Relaxed structures: Zn2SO

Films of Zn2SO with (110) faces were cut to different thicknesses. Each has the bulk's composition, and bare surfaces. Indices refer to the conventional cell of the ordered crystal (P4/mmm). On the cubic axes of the simpler crystal in which O and S aren't told apart, (110) is of the type {100}. The in-plane lattice was held at the bulk's, and all atoms relaxed.

The (110) surface of Zn2SO (P4/mmm), 4.7 Å film, relaxed in PBEsol (Quantum ESPRESSO):
8
Lattice="4.5854 0 0 0 4.7385 0 0 0 15.3685" pbc="T T F"
S 0 0 6.112
Zn 2.293 0 6.726
Zn 0 2.369 6.706
O 2.293 2.369 6.697
Zn 2.293 2.369 8.643
Zn 0 0 8.663
O 2.293 0 8.672
S 0 2.369 9.257

The (110) surface of Zn2SO (P4/mmm), 7.1 Å film, relaxed in PBEsol (Quantum ESPRESSO):
12
Lattice="4.5854 0 0 0 4.7385 0 0 0 17.7371" pbc="T T F"
S 0 0 6.14
Zn 0 2.369 6.489
O 2.293 2.369 6.818
Zn 2.293 0 6.868
Zn 0 0 8.869
O 2.293 0 8.869
S 0 2.369 8.869
Zn 2.293 2.369 8.869
Zn 2.293 0 10.869
O 2.293 2.369 10.919
Zn 0 2.369 11.248
S 0 0 11.597

The (110) surface of Zn2SO (P4/mmm), 9.5 Å film, relaxed in PBEsol (Quantum ESPRESSO):
16
Lattice="4.5854 0 0 0 4.7385 0 0 0 20.1056" pbc="T T F"
S 0 0 6.127
Zn 0 2.369 6.558
Zn 2.293 0 6.932
O 2.293 2.369 6.878
Zn 0 0 8.703
O 2.293 0 8.923
S 0 2.369 8.943
Zn 2.293 2.369 8.933
S 0 0 11.162
Zn 2.293 0 11.172
O 2.293 2.369 11.182
Zn 0 2.369 11.403
O 2.293 0 13.227
Zn 2.293 2.369 13.174
Zn 0 0 13.547
S 0 2.369 13.978
